Relaxed structures: CoFe

The outermost plane of Fe on both faces of a (010) film of CoFe was replaced by Ti, Mn or W. The film has 10 atoms in its cell. They relaxed, at the in-plane lattice that an earlier step gave it.

A (010) film of CoFe, about 10 Å thick ({110} on the underlying cubic axes), spin-polarized, relaxed in PBE (Quantum ESPRESSO):
10
Lattice="3.9972 0 0 0 2.8248 0 0 0 21.0707" pbc="T T F"
Fe 1.999 0 6.435
Co 0 1.412 6.593
Co 0 0 8.514
Fe 1.999 1.412 8.494
Fe 1.999 0 10.535
Co 0 1.412 10.535
Co 0 0 12.557
Fe 1.999 1.412 12.577
Co 0 1.412 14.477
Fe 1.999 0 14.636

A (010) film of CoFe, about 10 Å thick ({110} on the underlying cubic axes), with Ti for the outermost Fe, spin-polarized, relaxed in PBE (Quantum ESPRESSO):
10
Lattice="3.9972 0 0 0 2.8248 0 0 0 21.1794" pbc="T T F"
Ti 1.999 0 6.296
Co 0 1.412 6.673
Fe 1.999 1.412 8.539
Co 0 0 8.595
Fe 1.999 0 10.59
Co 0 1.412 10.59
Co 0 0 12.584
Fe 1.999 1.412 12.64
Co 0 1.412 14.507
Ti 1.999 0 14.883

A (010) film of CoFe, about 10 Å thick ({110} on the underlying cubic axes), with Mn for the outermost Fe, spin-polarized, relaxed in PBE (Quantum ESPRESSO):
10
Lattice="3.9972 0 0 0 2.8248 0 0 0 21.1794" pbc="T T F"
Mn 1.999 0 6.387
Co 0 1.412 6.664
Co 0 0 8.567
Fe 1.999 1.412 8.56
Fe 1.999 0 10.59
Co 0 1.412 10.59
Co 0 0 12.612
Fe 1.999 1.412 12.619
Co 0 1.412 14.516
Mn 1.999 0 14.793

A (010) film of CoFe, about 10 Å thick ({110} on the underlying cubic axes), with W for the outermost Fe, spin-polarized, relaxed in PBE (Quantum ESPRESSO):
10
Lattice="3.9972 0 0 0 2.8248 0 0 0 21.1794" pbc="T T F"
W 1.999 0 6.403
Co 0 1.412 6.576
Fe 1.999 1.412 8.537
Co 0 0 8.591
Fe 1.999 0 10.59
Co 0 1.412 10.59
Co 0 0 12.588
Fe 1.999 1.412 12.643
Co 0 1.412 14.604
W 1.999 0 14.776
